Relaxed structures: Li6NCl3

In Li6NCl3, every Cl atom was replaced by Br or I. Each began in the structure of Li6NCl3, and the atoms and the lattice relaxed within its symmetry.

Li6NCl3 (P-3m1), relaxed in PBEsol+D3(BJ) (GPAW):
{"group": "P-3m1", "cell": {"a": 3.567, "c": 12.191}, "sites": [["Cl", "1b", 0, 0, 0.5], ["Cl", "2d", "1/3", "2/3", 0.2652], ["Li", "2c", 0, 0, 0.156], ["Li", "2d", "1/3", "2/3", 0.0219], ["Li", "2d", "1/3", "2/3", 0.6174], ["N", "1a", 0, 0, 0]]}

Li6NCl3 (P-3m1), relaxed in TPSS (VASP):
{"group": "P-3m1", "cell": {"a": 3.635, "c": 12.507}, "sites": [["Cl", "1b", 0, 0, 0.5], ["Cl", "2d", "1/3", "2/3", 0.2643], ["Li", "2c", 0, 0, 0.1529], ["Li", "2d", "1/3", "2/3", 0.0183], ["Li", "2d", "1/3", "2/3", 0.6177], ["N", "1a", 0, 0, 0]]}

Li6NBr3 (P-3m1), relaxed in HSE06 (VASP):
{"group": "P-3m1", "cell": {"a": 3.763, "c": 13.19}, "sites": [["Br", "1b", 0, 0, 0.5], ["Br", "2d", "1/3", "2/3", 0.2574], ["Li", "2c", 0, 0, 0.1433], ["Li", "2d", "1/3", "2/3", 0.0136], ["Li", "2d", "1/3", "2/3", 0.6214], ["N", "1a", 0, 0, 0]]}

Li6NBr3 (P-3m1), relaxed in PBEsol (Quantum ESPRESSO):
{"group": "P-3m1", "cell": {"a": 3.743, "c": 13.1}, "sites": [["Br", "1b", 0, 0, 0.5], ["Br", "2d", "1/3", "2/3", 0.2585], ["Li", "2c", 0, 0, 0.1446], ["Li", "2d", "1/3", "2/3", 0.0149], ["Li", "2d", "1/3", "2/3", 0.6206], ["N", "1a", 0, 0, 0]]}

Li6NBr3 (P-3m1), relaxed in r2SCAN (VASP):
{"group": "P-3m1", "cell": {"a": 3.76, "c": 13.143}, "sites": [["Br", "1b", 0, 0, 0.5], ["Br", "2d", "1/3", "2/3", 0.2578], ["Li", "2c", 0, 0, 0.1451], ["Li", "2d", "1/3", "2/3", 0.014], ["Li", "2d", "1/3", "2/3", 0.6213], ["N", "1a", 0, 0, 0]]}

Li6NBr3 (P-3m1), relaxed in TPSS (VASP):
{"group": "P-3m1", "cell": {"a": 3.783, "c": 13.229}, "sites": [["Br", "1b", 0, 0, 0.5], ["Br", "2d", "1/3", "2/3", 0.2583], ["Li", "2c", 0, 0, 0.1437], ["Li", "2d", "1/3", "2/3", 0.0142], ["Li", "2d", "1/3", "2/3", 0.621], ["N", "1a", 0, 0, 0]]}

Li6NI3 (P-3m1), unstable to distortion according to a learned potential, relaxed in PBEsol (Quantum ESPRESSO):
{"group": "P-3m1", "cell": {"a": 3.975, "c": 14.085}, "sites": [["I", "1b", 0, 0, 0.5], ["I", "2d", "1/3", "2/3", 0.2514], ["Li", "2c", 0, 0, 0.1333], ["Li", "2d", "1/3", "2/3", 0.0114], ["Li", "2d", "1/3", "2/3", 0.6244], ["N", "1a", 0, 0, 0]]}

Li6NI3 (P-3m1), unstable to distortion according to a learned potential, relaxed in r2SCAN (VASP):
{"group": "P-3m1", "cell": {"a": 4.022, "c": 14.195}, "sites": [["I", "1b", 0, 0, 0.5], ["I", "2d", "1/3", "2/3", 0.25], ["Li", "2c", 0, 0, 0.1327], ["Li", "2d", "1/3", "2/3", 0.0117], ["Li", "2d", "1/3", "2/3", 0.6249], ["N", "1a", 0, 0, 0]]}

Li6NI3 (P-3m1), unstable to distortion according to a learned potential, relaxed in PBEsol+D3(BJ) (GPAW):
{"group": "P-3m1", "cell": {"a": 3.913, "c": 13.834}, "sites": [["I", "1b", 0, 0, 0.5], ["I", "2d", "1/3", "2/3", 0.2522], ["Li", "2c", 0, 0, 0.1357], ["Li", "2d", "1/3", "2/3", 0.0127], ["Li", "2d", "1/3", "2/3", 0.624], ["N", "1a", 0, 0, 0]]}

Li6NI3 (P-3m1), unstable to distortion according to a learned potential, relaxed in TPSS (VASP):
{"group": "P-3m1", "cell": {"a": 4.028, "c": 14.228}, "sites": [["I", "1b", 0, 0, 0.5], ["I", "2d", "1/3", "2/3", 0.251], ["Li", "2c", 0, 0, 0.1322], ["Li", "2d", "1/3", "2/3", 0.011], ["Li", "2d", "1/3", "2/3", 0.6246], ["N", "1a", 0, 0, 0]]}

Li6NBr3 (P-3m1), held on the lattice of Li6NCl3, relaxed in HSE06 (VASP):
{"group": "P-3m1", "cell": {"a": 3.616, "c": 12.465}, "sites": [["Br", "1b", 0, 0, 0.5], ["Br", "2d", "1/3", "2/3", 0.258], ["Li", "2c", 0, 0, 0.1474], ["Li", "2d", "1/3", "2/3", 0.0168], ["Li", "2d", "1/3", "2/3", 0.621], ["N", "1a", 0, 0, 0]]}

Li6NBr3 (P-3m1), held on the lattice of Li6NCl3, relaxed in PBEsol (Quantum ESPRESSO):
{"group": "P-3m1", "cell": {"a": 3.601, "c": 12.379}, "sites": [["Br", "1b", 0, 0, 0.5], ["Br", "2d", "1/3", "2/3", 0.2589], ["Li", "2c", 0, 0, 0.1485], ["Li", "2d", "1/3", "2/3", 0.0188], ["Li", "2d", "1/3", "2/3", 0.6204], ["N", "1a", 0, 0, 0]]}

Li6NBr3 (P-3m1), held on the lattice of Li6NCl3, relaxed in r2SCAN (VASP):
{"group": "P-3m1", "cell": {"a": 3.612, "c": 12.411}, "sites": [["Br", "1b", 0, 0, 0.5], ["Br", "2d", "1/3", "2/3", 0.2575], ["Li", "2c", 0, 0, 0.1483], ["Li", "2d", "1/3", "2/3", 0.0193], ["Li", "2d", "1/3", "2/3", 0.6214], ["N", "1a", 0, 0, 0]]}

Li6NBr3 (P-3m1), held on the lattice of Li6NCl3, relaxed in TPSS (VASP):
{"group": "P-3m1", "cell": {"a": 3.635, "c": 12.505}, "sites": [["Br", "1b", 0, 0, 0.5], ["Br", "2d", "1/3", "2/3", 0.2589], ["Li", "2c", 0, 0, 0.1477], ["Li", "2d", "1/3", "2/3", 0.0181], ["Li", "2d", "1/3", "2/3", 0.6204], ["N", "1a", 0, 0, 0]]}
